Relaxed structures: Ta3W2Mo

Films of Ta3W2Mo with (100) faces were cut to different thicknesses. Each has the bulk's composition, and bare surfaces. Indices refer to the conventional cell of the ordered crystal (P2/m). The in-plane lattice was held at the bulk's, and all atoms relaxed.

Ta3W2Mo (P2/m), relaxed in PBEsol:
{"group": "P2/m", "cell": {"a": 2.8, "b": 4.527, "c": 7.8, "beta": 90.68}, "sites": [["Mo", "1f", 0, 0.5, 0.5], ["Ta", "1a", 0, 0, 0], ["Ta", "2n", 0.3353, 0.5, 0.8263], ["W", "2m", 0.3305, 0, 0.3391]]}

The (100) surface of Ta3W2Mo (P2/m), 5.6 Å film, relaxed in r2SCAN:
12
Lattice="4.5615 0 0 0 7.8238 0 0 0 17.677" pbc="T T F"
Ta 2.281 6.46 6.702
W 0 2.717 6.916
Ta 0 0.015 7.46
Mo 2.281 3.99 7.561
Ta 2.281 1.361 8.22
W 0 5.262 8.285
W 0 2.661 9.392
Ta 2.281 6.562 9.457
Mo 2.281 3.933 10.116
Ta 0 0.085 10.217
W 0 5.206 10.761
Ta 2.281 1.464 10.975

The (100) surface of Ta3W2Mo (P2/m), 5.6 Å film, relaxed in PBEsol:
12
Lattice="4.5272 0 0 0 7.8002 0 0 0 17.677" pbc="T T F"
Ta 2.264 6.44 6.71
W 0 2.708 6.924
Ta 0 0.018 7.468
Mo 2.264 3.977 7.566
Ta 2.264 1.359 8.225
W 0 5.246 8.278
W 0 2.653 9.399
Ta 2.264 6.541 9.452
Mo 2.264 3.922 10.111
Ta 0 0.081 10.209
W 0 5.191 10.753
Ta 2.264 1.459 10.967

The (100) surface of Ta3W2Mo (P2/m), 8.4 Å film, relaxed in r2SCAN:
18
Lattice="4.5615 0 0 0 7.8238 0 0 0 20.4765" pbc="T T F"
Ta 2.281 6.419 6.679
W 0 2.737 6.878
Ta 0 0.027 7.439
Mo 2.281 3.965 7.548
Ta 2.281 1.373 8.235
W 0 5.276 8.281
W 0 2.71 9.347
Ta 2.281 6.528 9.358
Ta 0 0.066 10.238
Mo 2.281 3.978 10.238
Ta 2.281 1.429 11.119
W 0 5.246 11.13
W 0 2.681 12.196
Ta 2.281 6.584 12.241
Mo 2.281 3.991 12.928
Ta 0 0.106 13.037
W 0 5.22 13.598
Ta 2.281 1.537 13.797

The (100) surface of Ta3W2Mo (P2/m), 8.4 Å film, relaxed in PBEsol:
18
Lattice="4.5272 0 0 0 7.8002 0 0 0 20.4765" pbc="T T F"
Ta 2.264 6.406 6.706
W 0 2.723 6.899
Ta 0 0.027 7.454
Mo 2.264 3.956 7.563
Ta 2.264 1.369 8.249
W 0 5.262 8.297
W 0 2.701 9.364
Ta 2.264 6.511 9.366
Ta 0 0.066 10.238
Mo 2.264 3.966 10.238
Ta 2.264 1.421 11.11
W 0 5.231 11.113
W 0 2.67 12.18
Ta 2.264 6.563 12.227
Mo 2.264 3.976 12.913
Ta 0 0.105 13.022
W 0 5.21 13.577
Ta 2.264 1.526 13.771

The (100) surface of Ta3W2Mo (P2/m), 11.2 Å film, relaxed in r2SCAN:
24
Lattice="4.5615 0 0 0 7.8238 0 0 0 23.2761" pbc="T T F"
Ta 2.281 6.423 6.646
W 0 2.731 6.858
Ta 0 0.021 7.418
Mo 2.281 3.964 7.566
Ta 2.281 1.369 8.231
W 0 5.269 8.309
W 0 2.698 9.338
Ta 2.281 6.536 9.314
Ta 0 0.059 10.225
Mo 2.281 3.979 10.211
W 0 5.242 11.142
Ta 2.281 1.447 11.156
W 0 2.748 12.134
Ta 2.281 6.543 12.12
Ta 0 0.107 13.051
Mo 2.281 4.011 13.065
W 0 5.292 13.938
Ta 2.281 1.453 13.962
W 0 2.72 14.967
Ta 2.281 6.621 15.045
Mo 2.281 4.026 15.71
Ta 0 0.145 15.858
W 0 5.258 16.418
Ta 2.281 1.567 16.63

The (100) surface of Ta3W2Mo (P2/m), 11.2 Å film, relaxed in PBEsol:
24
Lattice="4.5272 0 0 0 7.8002 0 0 0 23.2761" pbc="T T F"
Ta 2.264 6.421 6.686
W 0 2.735 6.885
Ta 0 0.039 7.445
Mo 2.264 3.96 7.592
Ta 2.264 1.373 8.261
W 0 5.265 8.334
Ta 2.264 6.526 9.333
W 0 2.697 9.359
Ta 0 0.065 10.231
Mo 2.264 3.972 10.222
W 0 5.229 11.147
Ta 2.264 1.442 11.159
W 0 2.736 12.129
Ta 2.264 6.524 12.117
Ta 0 0.1 13.045
Mo 2.264 3.994 13.054
Ta 2.264 1.44 13.943
W 0 5.269 13.917
W 0 2.7 14.942
Ta 2.264 6.593 15.015
Mo 2.264 4.006 15.684
Ta 0 0.127 15.831
W 0 5.231 16.391
Ta 2.264 1.545 16.59
